Crystal record: NbMo5PtAl (Pmm2)

The starting structure is that of Mo3Al (Pm-3n), with 1/6 of the Mo replaced by Nb and 1/2 of the Al replaced by Pt in one ordered arrangement.

How was it computed?
We optimised the atoms and lattice with plane-wave r2SCAN in our DFT code, keeping the symmetry. For comparison we relaxed it with PBEsol (our DFT code).

Computing times, on virtual CPUs of a shared AMD EPYC server
Method | k-points | One run
r2SCAN (our DFT code) | 8×8×8 | 2.5 min on 1 CPU
r2SCAN (VASP) | 8×8×8 | not given
PBEsol (our DFT code) | 8×8×8 | 94 s on 1 CPU
MN15-L (VASP) | 8×8×8 | not given
r2SCAN+SOC (our DFT code) | 8×8×8 | 2 min on 4 CPUs
HSE06 (our DFT code) | 7×7×7 | 2.1 min on 6 CPUs
HSE12s+SOC (our DFT code) | 7×7×7 | 7.8 min on 16 CPUs
One run is the wall time to compute the 8-atom cell from scratch, at fixed geometry with those k-points, plus any analysis of its bands, orbitals and charges, which differs between methods.

The resistivity is only the part that phonons cause in a perfect, ordered crystal, by the Boltzmann equation with harmonic phonons and no thermal expansion. In tests, half of 74 compounds measured 1.1 to 2 times r2SCAN's value, or 1.2 to 2.1 times PBEsol's, in part from their defects. A quarter measured more, carbides often several times as much, and a few about a third less than was computed. Spin-orbit coupling is left out, and can matter with Pt: in tests with Ta, W, Re, Ir and Pt, leaving it out put the resistivity 4 to 36% low. With a mean free path under about 3 nm a real metal's resistivity begins to saturate. That is left out, and may be why PBEsol puts titanium's and vanadium's about 25% high. The mean over directions is the inverse of the mean conductivity, and is near a polycrystal's value.

Where are the atoms?
The crystal is orthorhombic (Pmm2). Its primitive cell in JSON:
{"lattice_angstrom": [[5.0051, 0.0, 0.0], [0.0, 4.995, 0.0], [0.0, 0.0, 5.0002]], "species": ["Al", "Nb", "Mo", "Mo", "Mo", "Mo", "Mo", "Pt"], "fractional": [[0.5, 0.5, 0.5024], [0.0, 0.5, 0.2487], [0.5, 0.2535, 0.9998], [0.5, 0.7465, 0.9998], [0.2551, 0.0, 0.5045], [0.7449, 0.0, 0.5045], [0.0, 0.5, 0.742], [0.0, 0.0, 0.9982]]}

What does the calculation predict?
Property | r2SCAN | PBEsol
Formation energy (eV/atom) | −0.222 | −0.217
Volume per atom (Å³) | 15.63 | 15.36
Resistivity from phonons at 300 K (mean over directions), in μΩ cm | n/a | 76.3
Bulk modulus (GPa) | n/a | 253

It has no band gap in r2SCAN, and the states at the Fermi level are mainly Mo d. It has none in HSE06 or HSE12s+SOC either.

What is known of its stability?
At 0 K, PBEsol finds no imaginary vibration in a supercell of 64 atoms.